Computed properties of Ta3Ge2Si4 (C222)

The starting structure is that of TaSi2 (P6_222), with 1/3 of the Si replaced by Ge in one ordered arrangement.

Structure relaxed by PBEsol in the program Quantum ESPRESSO. Relaxed separately: the machine-learned potential PET-OMat-S.

Computing times, on virtual CPUs of a shared server
Method | k-points | One run
PBEsol (Quantum ESPRESSO) | 8×8×5 | 2.7 min on 8 CPUs
PET-OMat-S | n/a | under 1 s on 1 CPU
One run is the wall time to compute the 9-atom cell from scratch, at fixed geometry with those k-points, plus any analysis of its bands, orbitals and charges, which differs between methods.

The density of states is a broadened average over interpolated bands, and can be 20% or more from the value at the Fermi level itself.

data_Ta3Ge2Si4
_symmetry_space_group_name_H-M 'C222'
_symmetry_Int_Tables_number 21
_cell_length_a 4.813
_cell_length_b 8.364
_cell_length_c 6.609
_cell_angle_alpha 90
_cell_angle_beta 90
_cell_angle_gamma 90
loop_
_atom_site_label
_atom_site_fract_x
_atom_site_fract_y
_atom_site_fract_z
Si1 0.2425 0.0768 0.1639
Ge1 0 0.1627 0.5
Ta1 0.25 0.75 0.1608
Ta2 0 0.5 0.5

At 0 K, PET-OMat-S finds no imaginary vibration in a supercell of 72 atoms.

Method | Formation energy (eV/atom) | Volume per atom (Å³) | Bulk modulus (GPa) | Density of states at E_F (states/eV per atom)
PBEsol | −0.478 | 14.78 | n/a | 0.37
PET-OMat-S | −0.371 | 15.28 | 170 | n/a

It has no band gap in PBEsol, and the states at the Fermi level are mainly Ta d.